Crystal record: V2MoB4 (Immm)

The starting structure is a calculated one from the Alexandria database (agm005968372).

The geometry is from r2SCAN (our DFT code, 500 eV cutoff) under symmetry constraints. Single-point runs followed with the hybrid HSE06 (our DFT code). Values from PBEsol (our DFT code) and the machine-learned potential PET-OMat-S follow a separate relaxation.

Computing times, on virtual CPUs of a shared AMD EPYC server
Method | k-points | One run
r2SCAN (our DFT code) | 13×13×13 | 84 s on 1 CPU
r2SCAN (VASP) | 13×13×13 | not given
PBEsol (our DFT code) | 13×13×13 | 56 s on 1 CPU
OFR2 (VASP) | 13×13×13 | not given
r2SCAN+SOC (our DFT code) | 13×13×13 | 88 s on 2 CPUs
HSE06 (our DFT code) | 12×12×12 | 37 s on 12 CPUs
HSE12s (our DFT code) | 12×12×12 | 41 s on 12 CPUs
PET-OMat-S | n/a | under 1 s on 1 CPU
One run is the wall time to compute the 7-atom cell from scratch, at fixed geometry with those k-points, plus any analysis of its bands, orbitals and charges, which differs between methods.

HSE06 tends to make a metal's bands too wide and its moments too large, so a GGA is often nearer to measurement. The density of states is a broadened average over interpolated bands, and can be 20% or more from the value at the Fermi level itself.

The crystal is orthorhombic (Immm). Its primitive cell in extended XYZ format, in Å:
7
Lattice="3.0092 0 0 0 3.0877 0 1.5046 -1.5438 6.6588" pbc="T T T"
B 3.009 0 4.782
B 1.505 1.544 1.877
B 1.505 0 5.744
B 3.009 1.544 0.915
V 3.009 0 2.495
V 1.505 1.544 4.164
Mo 1.505 0 0

Formation energy (eV/atom): r2SCAN gives −0.706, PBEsol gives −0.728, PET-OMat-S gives −0.655
Volume per atom (Å³): r2SCAN gives 8.84, PBEsol gives 8.73, PET-OMat-S gives 8.95
Bulk modulus (GPa): PBEsol gives 307, PET-OMat-S gives 275
Density of states at E_F (states/eV per atom): r2SCAN gives 0.38, HSE06 gives 0.30, PBEsol gives 0.40
Shear modulus (GPa): PBEsol gives 233, PET-OMat-S gives 198
Debye temperature from elasticity (K): PBEsol gives 952, PET-OMat-S gives 883
Highest phonon at Γ (cm⁻¹): PBEsol gives 818, PET-OMat-S gives 800

It has no band gap in r2SCAN, and the states at the Fermi level are mainly V d and Mo d. It has none in HSE06 or HSE12s either.

At 0 K, PBEsol finds no imaginary vibration at the zone centre.